Relaxed structures from a DFT study of interstitial C in LiNbO3 (R3c)

They can include metastable forms and reference structures, such as a clean host or a free molecule. Learned potentials proposed many of the starting structures, and made any amorphous part.

A periodic cell (CLi16Nb16O48, charge +1, atomic moments summing to 0.8 μB), relaxed in r2SCAN:
81
Lattice="-5.1376 -8.8986 0 -10.2753 0 0 -5.1376 -2.9662 -9.2559" pbc="T T T"
Li -15.322 -11.718 -9.171
Li -5.117 -2.942 -9.172
Nb -17.967 -10.368 -8.559
Nb -10.215 -5.983 -8.556
Nb -12.806 -10.352 -8.526
Nb -15.395 -5.914 -8.528
O -9.614 -4.361 -7.751
O -14.506 -10.536 -7.689
O -9.357 -10.549 -7.672
O -17.311 -8.813 -7.659
O -12.112 -8.79 -7.657
O -14.407 -7.291 -7.677
O -11.924 -6.069 -7.739
O -6.791 -6.111 -7.664
O -14.718 -4.365 -7.666
O -11.833 -2.84 -7.709
O -9.32 -7.315 -7.615
O -6.691 -2.807 -7.624
Li -15.406 -8.904 -6.992
Li -12.832 -4.442 -6.968
Li -7.697 -4.433 -6.965
Li -10.285 -8.942 -6.879
Nb -10.266 -2.965 -6.261
Nb -12.855 -7.402 -6.249
Nb -7.734 -7.428 -6.22
Nb -5.111 -2.948 -6.208
O -16.098 -10.301 -5.406
O -13.87 -8.743 -5.369
O -13.518 -5.835 -5.396
O -8.395 -5.849 -5.396
O -11.247 -4.319 -5.367
O -13.699 -3.119 -5.359
O -8.588 -3.136 -5.41
O -10.893 -10.286 -5.334
O -8.687 -8.76 -5.283
O -16.309 -7.55 -5.336
O -11.214 -7.536 -5.292
O -6.105 -4.306 -5.335
Li -17.935 -10.396 -4.694
Li -12.803 -10.36 -4.748
Li -10.266 -5.904 -4.61
Li -5.109 -5.875 -4.63
Nb -15.504 -8.838 -3.993
Nb -7.724 -4.459 -3.951
Nb -10.355 -8.804 -3.875
Nb -12.819 -4.448 -3.943
O -12.185 -9.038 -3.211
O -6.898 -9.098 -3.103
O -9.542 -7.258 -3.097
O -4.228 -4.693 -3.088
O -9.395 -4.589 -3.066
O -7.091 -2.874 -3.105
O -14.77 -7.391 -3.016
O -11.836 -5.786 -3.037
O -6.717 -5.775 -3.021
O -12.177 -2.892 -3.037
O -9.437 -1.409 -3.044
O -4.31 -1.69 -2.928
Li -5.324 -3.272 -2.441
Li -12.847 -7.37 -2.328
Li -7.71 -7.401 -2.277
Li -10.35 -3.042 -2.318
C -5.025 -0.917 -2.027
Nb -7.952 -1.419 -1.813
Nb -10.229 -5.914 -1.615
Nb -5.107 -5.941 -1.607
Nb -2.506 -1.498 -1.576
O -5.832 -1.497 -1.148
O -13.509 -8.811 -0.751
O -10.898 -4.343 -0.75
O -5.777 -4.314 -0.791
O -8.228 -8.768 -0.703
O -11.24 -7.253 -0.727
O -6.068 -7.258 -0.68
O -13.705 -6.082 -0.736
O -8.563 -6.081 -0.722
O -8.607 -2.796 -0.706
O -11.115 -1.641 -0.717
O -3.464 -2.84 -0.636
Li -12.742 -4.463 -0.016
Li -7.661 -4.411 -0.013

A periodic cell (CLi38Nb38O114, charge +2), relaxed in r2SCAN:
191
Lattice="7.7065 10.3818 4.6279 12.8441 -1.4831 -4.6279 -5.1376 11.8649 -4.6279" pbc="T T T"
O 6.017 10.357 -7.883
O 8.56 11.658 -7.73
O 8.447 8.933 -7.633
Li 10.318 8.89 -6.925
Li 7.705 13.34 -6.946
Li 5.139 8.901 -6.73
Nb 2.563 10.417 -6.264
Nb 7.739 10.373 -6.264
Nb 10.249 14.82 -6.251
Nb 10.303 5.924 -6.23
O 12.149 3.023 -5.357
O 9.291 4.583 -5.357
O 6.815 5.78 -5.419
O 11.979 5.757 -5.357
O 4.468 7.484 -5.41
O 9.623 7.48 -5.37
O 1.598 9.01 -5.419
O 6.701 9.029 -5.41
O 11.864 9.036 -5.369
O -0.865 10.207 -5.374
O 4.248 10.191 -5.41
O 9.366 10.223 -5.353
O 1.881 11.901 -5.353
O 7.003 11.913 -5.418
O 12.175 11.922 -5.354
O 9.27 13.448 -5.375
O 4.126 13.495 -5.371
O 11.926 14.635 -5.381
O 6.801 14.657 -5.357
O 9.55 16.343 -5.335
O 11.803 17.744 -5.349
Li 2.581 7.408 -4.657
Li 7.711 7.433 -4.658
Li 5.124 11.864 -4.657
Li 12.873 16.228 -4.682
Li 10.281 3.018 -4.611
Li 12.877 7.424 -4.621
Li 0.001 11.874 -4.616
Li 10.281 11.865 -4.616
Li 7.663 16.297 -4.612
Nb 10.234 0.086 -3.926
Nb 7.694 4.462 -3.944
Nb 12.853 4.46 -3.916
Nb 0.015 8.906 -3.944
Nb 5.138 8.901 -3.933
Nb 10.296 8.881 -3.924
Nb -2.57 13.346 -3.939
Nb 7.703 13.334 -3.944
Nb 2.575 13.377 -3.924
Nb 12.841 13.353 -3.939
Nb 10.225 17.722 -3.928
Nb 15.506 17.794 -3.926
O 13.666 17.794 -3.254
O 11.145 19.316 -3.255
O 8.695 3.12 -3.055
O 13.834 3.072 -3.057
O 3.242 5.979 -3.077
O 8.392 6.006 -3.071
O 1.005 7.531 -3.071
O 6.135 7.543 -3.068
O 11.309 7.537 -3.057
O -1.647 8.711 -3.055
O 3.464 8.719 -3.068
O 8.616 8.72 -3.076
O 5.818 10.443 -3.068
O 16.131 10.452 -3.056
O 3.557 12.004 -3.077
O 13.846 12.004 -3.06
O 6.018 13.167 -3.071
O 16.292 13.184 -3.056
O -1.902 14.891 -3.061
O 3.234 14.927 -3.058
O 8.366 14.872 -3.056
O 13.52 14.94 -3.102
O 8.594 -0.114 -3.005
O 5.814 1.541 -3.038
O 10.977 1.569 -3.031
O 3.555 3.087 -3.045
O 6.024 4.288 -3.047
O 11.174 4.289 -3.044
O 13.567 5.978 -3.042
O 13.836 8.681 -3.04
O 0.7 10.439 -3.046
O 10.965 10.436 -3.045
O -1.574 11.996 -3.038
O 8.689 11.976 -3.047
O 0.894 13.179 -3.046
O 11.173 13.166 -3.038
O 6.114 16.435 -3.044
O 11.219 16.402 -3.006
O 16.421 16.409 -3.032
O 0.98 16.546 -3.04
O 8.569 17.623 -3.031
O 3.455 17.663 -3.042
Li 7.695 1.527 -2.297
Li 0.001 5.92 -2.315
Li 10.289 5.943 -2.314
Li 5.129 5.96 -2.335
Li 15.52 5.99 -2.27
Li 2.596 10.38 -2.335
Li 7.692 10.364 -2.336
Li 12.871 10.367 -2.323
Li 5.124 14.841 -2.315
Li 10.246 14.803 -2.297
Li 15.406 14.841 -2.319
Li 0.003 14.865 -2.323
Li 7.718 19.286 -2.318
Nb -0.035 2.969 -1.606
Nb 5.125 2.974 -1.623
Nb 10.27 2.997 -1.603
Nb 2.533 7.401 -1.639
Nb 7.739 7.394 -1.639
Nb 12.863 7.387 -1.606
Nb 0.011 11.875 -1.623
Nb 5.143 11.907 -1.639
Nb 10.277 11.853 -1.623
Nb 15.417 11.897 -1.622
Nb 2.588 16.348 -1.606
Nb 7.684 16.298 -1.603
Nb 12.82 16.294 -1.636
Nb 5.164 20.748 -1.622
O 1.917 0.048 -0.753
O 1.656 2.764 -0.753
O 1.569 6.031 -0.752
O 4.247 7.22 -0.814
O 9.408 7.246 -0.752
O 7.04 8.969 -0.812
O 12.196 8.955 -0.752
O 4.128 10.514 -0.813
O 14.417 10.537 -0.753
O 4.437 13.427 -0.752
O 1.564 14.986 -0.752
O 4.142 1.62 -0.726
O 6.796 2.794 -0.741
O 4.457 4.528 -0.701
O 9.58 4.533 -0.729
O 11.861 6.048 -0.729
O 6.717 6.1 -0.708
O 14.546 7.21 -0.748
O 1.925 8.933 -0.706
O 17.171 9.09 -0.721
O 9.265 10.497 -0.701
O 19.52 10.5 -0.748
O 1.692 11.678 -0.7
O 6.774 11.67 -0.706
O 11.942 11.68 -0.726
O 17.083 11.744 -0.705
O 9.599 13.391 -0.741
O 14.716 13.43 -0.747
O 6.701 14.931 -0.729
O 11.875 14.962 -0.725
O 9.372 16.11 -0.742
O 4.249 16.151 -0.729
O 7.029 17.846 -0.729
O 1.901 17.894 -0.748
O 4.196 19.383 -0.705
O 1.854 20.633 -0.72
Li 5.137 8.901 -0.427
Nb 17.982 7.418 -0.317
Li 0.062 0.072 -0.055
Li 15.323 8.921 -0.055
Li 2.54 4.43 -0.012
Li 7.686 4.476 0.007
Li 10.31 8.887 -0.012
Li 7.697 13.319 0.007
Li 12.839 13.347 0.011
Li 2.565 13.388 -0.013
Li 5.178 17.771 0.017
Nb 10.263 5.939 0.712
Nb 5.077 5.953 0.663
Nb 7.722 10.322 0.663
Nb 2.615 10.428 0.663
Nb 12.848 10.385 0.689
Nb 5.141 14.821 0.712
Nb 10.248 14.825 0.704
O 5.687 7.688 1.51
O 3.814 9.032 1.508
O 13.885 9.004 1.525
O 5.915 9.983 1.51
O 3.436 5.781 1.571
O 10.978 7.482 1.572
O 8.692 8.987 1.572
O 11.178 10.191 1.568
O 8.304 11.859 1.589
O 6.099 13.444 1.585
O 8.577 14.622 1.57
O 5.833 16.361 1.584
C 5.138 8.901 1.995
Li 10.247 11.853 2.305
Li 7.603 7.485 2.359
Li 5.136 11.745 2.357

A periodic cell (CLi38Nb38O114, charge +4), relaxed in r2SCAN:
191
Lattice="7.7065 10.3818 4.6279 12.8441 -1.4831 -4.6279 -5.1376 11.8649 -4.6279" pbc="T T T"
O 8.527 8.903 -7.76
O 8.625 11.848 -7.739
O 6.187 10.502 -7.603
Li 5.094 8.936 -7.136
Li 7.721 13.515 -7.03
Li 10.412 8.843 -6.91
Nb 8.046 10.383 -6.757
Nb 10.278 5.966 -6.225
Nb 2.555 10.366 -6.243
Nb 10.24 14.829 -6.237
O 9.276 4.588 -5.356
O 4.372 7.417 -5.4
O 9.579 7.498 -5.36
O 11.848 9.032 -5.37
O -0.882 10.203 -5.359
O 9.395 10.214 -5.43
O 9.192 13.422 -5.395
O 4.094 13.501 -5.384
O 11.917 14.628 -5.367
O 11.831 17.911 -5.366
O 12.144 3.038 -5.347
O 6.806 5.793 -5.35
O 11.945 5.777 -5.343
O 1.578 9.014 -5.343
O 4.255 10.158 -5.312
O 1.907 11.917 -5.344
O 12.147 11.93 -5.349
O 6.795 14.547 -5.349
O 9.565 16.344 -5.331
O 6.814 9.33 -5.145
O 6.966 11.533 -5.091
Li 0.048 11.825 -4.658
Li 12.741 16.269 -4.729
Li 10.279 2.971 -4.633
Li 2.391 7.33 -4.641
Li 12.844 7.441 -4.593
Li 10.231 11.855 -4.631
Li 4.884 11.98 -4.626
Li 7.667 16.352 -4.634
Li 7.762 7.38 -4.526
C 6.65 10.44 -4.497
Nb -2.371 13.4 -4.075
Nb 4.856 8.603 -4.036
Nb 12.807 13.283 -3.956
Nb 15.351 17.647 -4.041
Nb 10.299 0.008 -3.914
Nb 7.741 4.455 -3.945
Nb 12.82 4.487 -3.913
Nb -0.001 8.913 -3.908
Nb 10.274 8.928 -3.917
Nb 2.53 13.363 -3.937
Nb 7.764 13.429 -3.862
Nb 10.253 17.795 -3.919
O 6.069 10.393 -3.347
O 5.841 1.561 -3.055
O 13.851 3.128 -3.056
O 6.033 4.295 -3.05
O 3.248 6.04 -3.065
O 8.37 6.013 -3.052
O 6.084 7.564 -3.067
O 10.954 10.474 -3.058
O -1.596 12.008 -3.05
O 3.609 11.996 -3.093
O 6.035 13.153 -3.062
O -1.877 14.909 -3.065
O 13.555 14.895 -3.082
O 0.997 16.445 -3.055
O 6.154 16.443 -3.063
O 11.298 16.447 -3.068
O 16.412 16.43 -3.063
O 8.649 -0.195 -3.007
O 10.977 1.53 -3.019
O 3.566 3.103 -3.042
O 8.705 3.095 -3.05
O 11.157 4.278 -3.02
O 13.524 6.011 -3.043
O 0.978 7.544 -3.034
O 11.273 7.577 -3.049
O -1.674 8.718 -3.033
O 8.595 8.741 -3.044
O 13.761 8.74 -3.04
O 3.365 8.767 -2.992
O 0.676 10.473 -3.047
O 16.104 10.458 -3.048
O 8.703 11.997 -3.034
O 13.836 12.001 -3.037
O 0.881 13.193 -3.044
O 11.166 13.207 -3.028
O 16.32 13.176 -3.029
O 3.268 14.886 -3.03
O 8.431 14.903 -2.994
O 3.464 17.626 -3.039
O 8.594 17.618 -3.021
O 13.792 17.7 -2.969
O 10.944 19.338 -3.036
Li 7.727 1.471 -2.324
Li -0.005 5.942 -2.291
Li 5.119 5.954 -2.264
Li 10.279 5.968 -2.303
Li 15.403 5.951 -2.313
Li 2.569 10.44 -2.274
Li 12.846 10.382 -2.292
Li 15.467 14.787 -2.319
Li -0.008 14.876 -2.305
Li 5.171 14.876 -2.338
Li 10.285 14.869 -2.251
Li 7.701 19.305 -2.314
Li 7.847 10.384 -2.128
Nb 5.193 3.054 -1.674
Nb 12.907 16.168 -1.716
Nb 0.003 3.001 -1.603
Nb 10.256 2.989 -1.607
Nb 2.519 7.399 -1.558
Nb 7.701 7.43 -1.599
Nb 12.845 7.436 -1.602
Nb 17.954 7.41 -1.613
Nb 0.006 11.86 -1.613
Nb 10.288 11.886 -1.591
Nb 15.432 11.861 -1.591
Nb 5.101 11.982 -1.59
Nb 2.595 16.253 -1.646
Nb 7.671 16.351 -1.582
Nb 5.15 20.763 -1.614
O 1.905 0.081 -0.753
O 4.21 1.597 -0.764
O 1.697 2.808 -0.764
O 7.013 8.984 -0.752
O 4.156 10.519 -0.813
O 6.795 11.678 -0.783
O 4.138 19.401 -0.76
O 6.815 2.808 -0.715
O 4.448 4.512 -0.734
O 9.593 4.513 -0.712
O 1.546 6.03 -0.724
O 6.689 6.076 -0.744
O 11.834 6.073 -0.741
O 4.216 7.236 -0.727
O 9.363 7.246 -0.72
O 14.519 7.23 -0.724
O 17.317 8.943 -0.691
O 1.869 8.962 -0.711
O 12.177 8.979 -0.729
O 9.289 10.522 -0.726
O 14.438 10.51 -0.719
O 19.559 10.517 -0.739
O 1.676 11.705 -0.737
O 11.965 11.696 -0.728
O 17.098 11.678 -0.695
O 4.411 13.427 -0.694
O 9.606 13.423 -0.711
O 14.741 13.427 -0.74
O 1.571 14.955 -0.738
O 6.68 14.956 -0.748
O 11.858 14.963 -0.733
O 9.355 16.114 -0.727
O 4.234 16.151 -0.716
O 1.841 17.834 -0.732
O 7.005 17.875 -0.703
O 1.666 20.566 -0.739
Li 2.544 4.475 0.018
Li 7.698 4.499 0
Li 5.124 8.915 -0.028
Li 10.279 8.927 0.001
Li 15.418 8.893 0.003
Li 7.701 13.35 0.001
Li 12.852 13.335 -0.012
Li 5.139 17.828 0.015
Li 2.55 13.366 0.068
Nb 5.122 5.943 0.722
Nb 10.277 5.955 0.71
Nb 2.577 10.397 0.7
Nb 7.685 10.399 0.705
Nb 12.853 10.397 0.713
Nb 10.267 14.848 0.728
Nb 5.158 14.873 0.744
O 3.456 5.756 1.616
O 5.82 7.48 1.579
O 10.965 7.493 1.578
O 3.578 9.036 1.566
O 13.856 9.035 1.606
O 8.691 9.054 1.587
O 6.029 10.22 1.604
O 11.179 10.211 1.58
O 8.365 11.943 1.57
O 6.135 13.485 1.58
O 8.594 14.68 1.594
O 5.84 16.396 1.607
Li 7.71 7.44 2.239
Li 10.259 11.872 2.215
Li 5.149 11.88 2.318
Li 7.711 10.375 4.109

A periodic cell (CLi38Nb38O114), relaxed in r2SCAN:
191
Lattice="7.7065 10.3818 4.6279 12.8441 -1.4831 -4.6279 -5.1376 11.8649 -4.6279" pbc="T T T"
Li 7.68 10.399 -9.214
O 8.368 8.96 -7.678
O 8.624 11.683 -7.66
O 6.12 10.566 -7.599
Li 5.142 8.946 -6.938
Li 10.259 8.927 -6.943
Li 7.764 13.317 -6.926
Nb 10.31 5.991 -6.28
Nb 7.638 10.39 -6.258
Nb 2.582 10.355 -6.192
Nb 10.286 14.81 -6.232
O 12.231 3.047 -5.386
O 9.256 4.642 -5.432
O 6.796 5.831 -5.367
O 11.949 5.755 -5.351
O 9.591 7.495 -5.376
O 1.536 8.931 -5.35
O 11.863 9.022 -5.358
O -0.897 10.189 -5.358
O 9.36 10.189 -5.358
O 12.169 11.921 -5.355
O 4.129 13.47 -5.442
O 9.274 13.458 -5.353
O 11.955 14.649 -5.361
O 9.579 16.347 -5.379
O 11.836 17.945 -5.355
O 4.438 7.447 -5.34
O 6.689 9.014 -5.339
O 4.224 10.163 -5.256
O 1.87 11.9 -5.327
O 7.023 11.941 -5.335
O 6.814 14.68 -5.319
Li 10.446 3.308 -4.739
Li 12.844 16.316 -4.655
Li 2.554 7.389 -4.599
Li 12.85 7.425 -4.608
Li 7.718 7.489 -4.635
Li 0 11.85 -4.609
Li 10.27 11.844 -4.633
Li 5.134 11.86 -4.631
Li 7.713 16.311 -4.595
C 8.738 1.689 -4.269
Nb 7.602 4.595 -4.107
Nb 10.233 0.104 -3.97
Nb 12.902 4.45 -3.925
Nb 0.043 8.883 -3.932
Nb 5.152 8.881 -3.889
Nb 10.257 8.917 -3.943
Nb -2.561 13.336 -3.92
Nb 2.579 13.345 -3.929
Nb 7.724 13.31 -3.892
Nb 12.841 13.34 -3.902
Nb 10.225 17.794 -3.939
Nb 15.405 17.801 -3.931
O 8.735 2.851 -3.486
O 3.59 3.081 -3.056
O 6.076 4.241 -3.056
O 11.171 4.251 -3.095
O 11.273 7.541 -3.062
O -1.683 8.728 -3.074
O 3.585 11.982 -3.062
O 3.269 14.877 -3.051
O 13.53 14.896 -3.065
O 6.116 16.404 -3.059
O 11.248 16.382 -3.063
O 16.402 16.441 -3.081
O 3.456 17.589 -3.073
O 8.556 17.581 -3.07
O 13.715 17.623 -3.062
O 8.616 -0.492 -2.951
O 5.834 1.496 -3.04
O 11.072 1.527 -3.002
O 13.84 3.069 -3.041
O 8.418 5.922 -3.043
O 3.256 5.976 -3.035
O 13.548 5.986 -3.038
O 0.985 7.516 -3.009
O 6.147 7.483 -3.046
O 3.464 8.697 -3.013
O 8.594 8.69 -3.047
O 13.738 8.714 -3.037
O 0.698 10.424 -3.03
O 5.838 10.404 -3.004
O 10.96 10.44 -3.045
O 16.11 10.448 -2.972
O -1.551 11.983 -3.046
O 8.691 11.952 -3.025
O 13.793 11.996 -2.974
O 16.303 13.141 -3.045
O 0.914 13.17 -3.037
O 6.027 13.158 -3.041
O 11.148 13.165 -3.044
O -1.874 14.882 -3.048
O 8.393 14.866 -3.035
O 0.991 16.417 -3.043
O 10.942 19.198 -2.949
Li 15.426 14.815 -2.4
Li 7.681 1.302 -2.257
Li 0.003 5.9 -2.306
Li 5.137 5.906 -2.28
Li 10.285 5.916 -2.327
Li 15.43 5.928 -2.304
Li 2.585 10.38 -2.286
Li 7.715 10.355 -2.287
Li 12.842 10.364 -2.287
Li 0.007 14.822 -2.297
Li 5.138 14.817 -2.296
Li 10.249 14.799 -2.3
Li 7.694 19.239 -2.29
Nb 12.738 16.334 -1.683
Nb 5.153 2.944 -1.612
Nb 10.366 2.935 -1.637
Nb 0.017 2.952 -1.609
Nb 2.581 7.432 -1.588
Nb 7.707 7.394 -1.607
Nb 12.814 7.411 -1.617
Nb 17.964 7.449 -1.594
Nb 0.012 11.863 -1.6
Nb 5.14 11.866 -1.599
Nb 10.291 11.851 -1.595
Nb 2.566 16.302 -1.611
Nb 7.69 16.293 -1.597
Nb 5.142 20.759 -1.607
Nb 15.366 11.878 -1.516
O 14.638 13.524 -0.856
O 6.84 2.774 -0.752
O 9.582 4.468 -0.815
O 11.849 6.022 -0.757
O 17.285 9.045 -0.763
O 14.37 10.415 -0.767
O 17.34 12.053 -0.78
O 1.884 17.853 -0.753
O 1.887 0.047 -0.724
O 4.161 1.589 -0.737
O 1.697 2.775 -0.738
O 4.478 4.488 -0.736
O 1.602 6.048 -0.7
O 6.721 6.033 -0.723
O 4.258 7.229 -0.718
O 9.389 7.213 -0.746
O 14.502 7.231 -0.709
O 7.027 8.931 -0.724
O 12.122 8.926 -0.723
O 1.895 8.954 -0.709
O 4.14 10.511 -0.713
O 9.278 10.484 -0.732
O 19.563 10.505 -0.726
O 1.689 11.699 -0.706
O 6.816 11.677 -0.723
O 11.948 11.671 -0.714
O 4.45 13.396 -0.725
O 9.597 13.393 -0.729
O 1.58 14.944 -0.718
O 6.704 14.924 -0.742
O 11.856 14.946 -0.739
O 4.241 16.125 -0.729
O 9.377 16.118 -0.729
O 6.995 17.822 -0.724
O 4.121 19.402 -0.749
O 1.651 20.61 -0.723
Li 2.598 4.43 0.005
Li 7.721 4.431 -0.016
Li 5.136 8.897 0.027
Li 10.261 8.877 0.016
Li 7.707 13.342 0.012
Li 12.829 13.331 -0.008
Li 5.119 17.803 -0.013
Li 15.402 8.89 0.053
Li 2.573 13.364 0.064
Nb 5.148 5.929 0.719
Nb 10.27 5.902 0.684
Nb 12.855 10.335 0.716
Nb 2.577 10.421 0.741
Nb 7.721 10.37 0.706
Nb 5.126 14.824 0.721
Nb 10.282 14.827 0.712
O 3.465 5.74 1.581
O 10.943 7.43 1.582
O 5.807 7.47 1.609
O 3.561 9.03 1.595
O 8.696 8.998 1.574
O 13.806 8.97 1.609
O 6.032 10.191 1.572
O 11.156 10.178 1.578
O 8.402 11.908 1.59
O 6.148 13.46 1.574
O 8.608 14.637 1.576
O 5.828 16.359 1.584
Li 5.193 11.846 2.242
Li 7.702 7.402 2.317
Li 10.296 11.853 2.315

A periodic cell (CLi38Nb38O114, charge +1, atomic moments summing to 0.8 μB), relaxed in r2SCAN:
191
Lattice="7.7065 10.3818 4.6279 12.8441 -1.4831 -4.6279 -5.1376 11.8649 -4.6279" pbc="T T T"
O 8.613 11.658 -7.669
O 8.428 8.942 -7.649
O 6.19 10.393 -7.641
Li 5.153 8.883 -6.891
Li 10.309 8.905 -6.932
Li 7.782 13.299 -6.918
Nb 10.276 5.963 -6.254
Nb 2.578 10.367 -6.226
Nb 7.762 10.37 -6.203
Nb 10.268 14.842 -6.238
O 12.227 3.026 -5.384
O 9.237 4.616 -5.39
O 6.767 5.96 -5.378
O 4.429 7.504 -5.384
O 9.607 7.501 -5.364
O -0.871 10.191 -5.363
O 4.261 10.211 -5.352
O 1.9 11.922 -5.373
O 7.051 11.919 -5.352
O 12.165 11.944 -5.369
O 4.133 13.492 -5.42
O 9.275 13.475 -5.354
O 11.95 14.675 -5.379
O 9.587 16.383 -5.366
O 11.853 17.946 -5.364
O 11.933 5.737 -5.346
O 1.593 9.008 -5.341
O 6.731 9.038 -5.323
O 11.874 9.025 -5.35
O 9.432 10.212 -5.338
O 6.828 14.683 -5.313
Li 10.462 3.257 -4.739
Li 12.861 16.341 -4.674
Li 2.56 7.412 -4.596
Li 12.861 7.416 -4.618
Li 7.75 7.535 -4.634
Li -5.07 11.839 -4.618
Li 0.018 11.859 -4.621
Li 5.146 11.877 -4.629
Li 10.294 11.875 -4.611
Li 7.729 16.319 -4.58
C 8.53 1.971 -4.485
Nb 7.481 4.662 -4.175
Nb 10.229 17.865 -3.964
Nb 12.899 4.448 -3.935
Nb 0.012 8.903 -3.913
Nb 5.139 8.91 -3.91
Nb 10.306 8.899 -3.907
Nb -2.547 13.339 -3.918
Nb 7.732 13.318 -3.889
Nb 2.588 13.358 -3.929
Nb 12.804 13.388 -3.929
Nb 15.422 17.812 -3.926
Nb 10.388 -0.103 -3.848
O 8.641 2.812 -3.47
O 3.571 3.101 -3.05
O 11.149 4.193 -3.112
O 8.379 5.937 -3.055
O 11.281 7.506 -3.051
O 8.613 8.697 -3.062
O 3.581 11.991 -3.065
O 6.033 13.169 -3.053
O 11.128 13.191 -3.054
O 3.269 14.888 -3.051
O 13.498 14.951 -3.098
O 6.135 16.415 -3.055
O 11.234 16.448 -3.066
O 16.405 16.434 -3.065
O 3.465 17.594 -3.073
O 13.726 17.65 -3.075
O 8.656 -0.21 -3.049
O 5.82 1.537 -3.044
O 13.833 3.065 -3.041
O 6.022 4.292 -3.046
O 3.249 5.998 -3.04
O 13.537 5.974 -3.037
O 0.991 7.538 -3.026
O 6.118 7.54 -3.043
O -1.674 8.724 -3.047
O 3.46 8.729 -3.033
O 13.733 8.711 -3.038
O 0.696 10.441 -3.032
O 5.823 10.435 -3.031
O 10.972 10.437 -3.027
O 16.091 10.467 -2.961
O 8.695 11.949 -3.034
O -1.552 11.983 -3.041
O 13.746 12.03 -2.998
O 16.321 13.148 -3
O 0.914 13.171 -3.049
O -1.886 14.887 -3.043
O 8.397 14.877 -3.032
O 0.991 16.428 -3.042
O 8.594 17.625 -3.049
O 10.979 19.333 -3.039
O 11.042 1.434 -2.93
Li 15.392 14.813 -2.452
Li 10.252 5.871 -2.359
Li -0.002 5.912 -2.302
Li 5.115 5.948 -2.26
Li 15.432 5.95 -2.319
Li 2.58 10.395 -2.288
Li 7.709 10.354 -2.293
Li 12.841 10.367 -2.287
Li 0.005 14.831 -2.314
Li 5.142 14.827 -2.298
Li 10.236 14.827 -2.3
Li 7.704 19.28 -2.296
Li 7.646 1.396 -2.216
Nb 12.704 16.36 -1.713
Nb 0.026 2.935 -1.607
Nb 10.385 2.934 -1.623
Nb 5.142 2.966 -1.61
Nb 2.577 7.445 -1.595
Nb 7.717 7.387 -1.623
Nb 12.809 7.413 -1.608
Nb 17.996 7.435 -1.609
Nb 0.018 11.879 -1.596
Nb 5.141 11.871 -1.599
Nb 10.276 11.868 -1.589
Nb 15.285 11.928 -1.602
Nb 2.577 16.313 -1.607
Nb 7.691 16.308 -1.598
Nb 5.162 20.766 -1.619
O 14.497 13.663 -0.908
O 6.836 2.787 -0.763
O 9.594 4.468 -0.818
O 14.326 10.445 -0.764
O 1.909 0.055 -0.732
O 4.159 1.602 -0.727
O 1.697 2.778 -0.731
O 4.463 4.505 -0.726
O 6.71 6.048 -0.73
O 11.867 6.012 -0.745
O 1.587 6.059 -0.709
O 4.249 7.243 -0.725
O 9.393 7.215 -0.749
O 14.522 7.258 -0.73
O 7.042 8.939 -0.744
O 12.116 8.918 -0.719
O 1.895 8.968 -0.713
O 17.336 9.022 -0.737
O 4.139 10.525 -0.712
O 9.279 10.495 -0.733
O 19.59 10.482 -0.696
O 1.688 11.716 -0.704
O 6.814 11.688 -0.728
O 11.931 11.693 -0.708
O 4.454 13.412 -0.725
O 9.588 13.411 -0.724
O 6.713 14.944 -0.716
O 1.58 14.964 -0.712
O 11.834 14.992 -0.749
O 4.243 16.127 -0.714
O 9.375 16.14 -0.73
O 1.904 17.865 -0.749
O 7.027 17.85 -0.722
O 4.144 19.412 -0.739
O 1.686 20.607 -0.73
O 17.324 11.898 -0.526
Li 2.591 4.441 0.003
Li 7.723 4.443 -0.035
Li 5.143 8.906 0.009
Li 10.263 8.887 0.022
Li 15.426 8.949 -0.01
Li 7.71 13.341 0.017
Li 2.582 13.383 0.025
Li 12.778 13.361 -0.014
Li 5.132 17.803 -0.006
Nb 5.145 5.93 0.718
Nb 10.276 5.91 0.68
Nb 2.575 10.427 0.747
Nb 7.719 10.361 0.697
Nb 12.876 10.372 0.697
Nb 5.144 14.818 0.728
Nb 10.264 14.846 0.717
O 3.455 5.756 1.574
O 10.954 7.431 1.582
O 5.82 7.476 1.601
O 3.567 9.048 1.6
O 8.702 9.005 1.577
O 13.862 9.01 1.594
O 6.033 10.199 1.567
O 11.168 10.171 1.574
O 8.396 11.911 1.585
O 6.125 13.449 1.607
O 8.595 14.643 1.582
O 5.824 16.36 1.599
Li 7.723 7.404 2.317
Li 5.162 11.828 2.288
Li 10.299 11.845 2.302
